Relaxed structures: Li2MnSiSe4

Biaxial strain was applied to Li2MnSiSe4 in the (001) plane. Positive strain is tensile. Indices refer to the conventional cell of the ordered crystal (I-42m). The atoms and the rest of the lattice relaxed, so that the only stress is the imposed one.

Li2MnSiSe4 (I-42m), spin-polarized, relaxed in HSE06 (VASP):
{"group": "I-42m", "cell": {"a": 5.661, "c": 11.623}, "sites": [["Li", "4d", 0, 0.5, 0.25], ["Mn", "2a", 0, 0, 0], ["Se", "8i", 0.2265, 0.2265, 0.6188], ["Si", "2b", 0, 0, 0.5]]}

Li2MnSiSe4 (I-42m), +0.75% biaxial strain in the (001) plane, spin-polarized, relaxed in HSE06 (VASP):
{"group": "I-42m", "cell": {"a": 5.704, "c": 11.518}, "sites": [["Li", "4d", 0, 0.5, 0.25], ["Mn", "2a", 0, 0, 0], ["Se", "8i", 0.2261, 0.2261, 0.619], ["Si", "2b", 0, 0, 0.5]]}

Li2MnSiSe4 (I-42m), +0.75% biaxial strain in the (001) plane, spin-polarized, relaxed in PBEsol (VASP):
{"group": "I-42m", "cell": {"a": 5.616, "c": 11.507}, "sites": [["Li", "4d", 0, 0.5, 0.25], ["Mn", "2a", 0, 0, 0], ["Se", "8i", 0.2323, 0.2323, 0.6183], ["Si", "2b", 0, 0, 0.5]]}

Li2MnSiSe4 (I-42m), +0.75% biaxial strain in the (001) plane, spin-polarized, relaxed in r2SCAN (VASP):
{"group": "I-42m", "cell": {"a": 5.68, "c": 11.523}, "sites": [["Li", "4d", 0, 0.5, 0.25], ["Mn", "2a", 0, 0, 0], ["Se", "8i", 0.2281, 0.2281, 0.6187], ["Si", "2b", 0, 0, 0.5]]}

Li2MnSiSe4 (I-42m), +1.5% biaxial strain in the (001) plane, spin-polarized, relaxed in HSE06 (VASP):
{"group": "I-42m", "cell": {"a": 5.746, "c": 11.412}, "sites": [["Li", "4d", 0, 0.5, 0.25], ["Mn", "2a", 0, 0, 0], ["Se", "8i", 0.2257, 0.2257, 0.6193], ["Si", "2b", 0, 0, 0.5]]}

Li2MnSiSe4 (I-42m), +1.5% biaxial strain in the (001) plane, spin-polarized, relaxed in PBEsol (VASP):
{"group": "I-42m", "cell": {"a": 5.658, "c": 11.397}, "sites": [["Li", "4d", 0, 0.5, 0.25], ["Mn", "2a", 0, 0, 0], ["Se", "8i", 0.2319, 0.2319, 0.6185], ["Si", "2b", 0, 0, 0.5]]}

Li2MnSiSe4 (I-42m), +1.5% biaxial strain in the (001) plane, spin-polarized, relaxed in r2SCAN (VASP):
{"group": "I-42m", "cell": {"a": 5.723, "c": 11.415}, "sites": [["Li", "4d", 0, 0.5, 0.25], ["Mn", "2a", 0, 0, 0], ["Se", "8i", 0.2277, 0.2277, 0.619], ["Si", "2b", 0, 0, 0.5]]}

Li2MnSiSe4 (I-42m), +2.25% biaxial strain in the (001) plane, spin-polarized, relaxed in HSE06 (VASP):
{"group": "I-42m", "cell": {"a": 5.789, "c": 11.304}, "sites": [["Li", "4d", 0, 0.5, 0.25], ["Mn", "2a", 0, 0, 0], ["Se", "8i", 0.2253, 0.2253, 0.6195], ["Si", "2b", 0, 0, 0.5]]}

Li2MnSiSe4 (I-42m), +2.25% biaxial strain in the (001) plane, spin-polarized, relaxed in PBEsol (VASP):
{"group": "I-42m", "cell": {"a": 5.7, "c": 11.284}, "sites": [["Li", "4d", 0, 0.5, 0.25], ["Mn", "2a", 0, 0, 0], ["Se", "8i", 0.2316, 0.2316, 0.6187], ["Si", "2b", 0, 0, 0.5]]}

Li2MnSiSe4 (I-42m), +2.25% biaxial strain in the (001) plane, spin-polarized, relaxed in r2SCAN (VASP):
{"group": "I-42m", "cell": {"a": 5.765, "c": 11.311}, "sites": [["Li", "4d", 0, 0.5, 0.25], ["Mn", "2a", 0, 0, 0], ["Se", "8i", 0.2273, 0.2273, 0.6192], ["Si", "2b", 0, 0, 0.5]]}

Li2MnSiSe4 (I-42m), +2.25% biaxial strain in the (001) plane, other dimensions held, spin-polarized, relaxed in HSE06 (VASP):
{"group": "I-42m", "cell": {"a": 5.789, "c": 11.622}, "sites": [["Li", "4d", 0, 0.5, 0.25], ["Mn", "2a", 0, 0, 0], ["Se", "8i", 0.225, 0.225, 0.6175], ["Si", "2b", 0, 0, 0.5]]}

Li2MnSiSe4 (I-42m), +2.25% biaxial strain in the (001) plane, other dimensions held, spin-polarized, relaxed in PBEsol (VASP):
{"group": "I-42m", "cell": {"a": 5.7, "c": 11.613}, "sites": [["Li", "4d", 0, 0.5, 0.25], ["Mn", "2a", 0, 0, 0], ["Se", "8i", 0.2313, 0.2313, 0.6167], ["Si", "2b", 0, 0, 0.5]]}

Li2MnSiSe4 (I-42m), +2.25% biaxial strain in the (001) plane, other dimensions held, spin-polarized, relaxed in r2SCAN (VASP):
{"group": "I-42m", "cell": {"a": 5.765, "c": 11.63}, "sites": [["Li", "4d", 0, 0.5, 0.25], ["Mn", "2a", 0, 0, 0], ["Se", "8i", 0.2271, 0.2271, 0.6172], ["Si", "2b", 0, 0, 0.5]]}
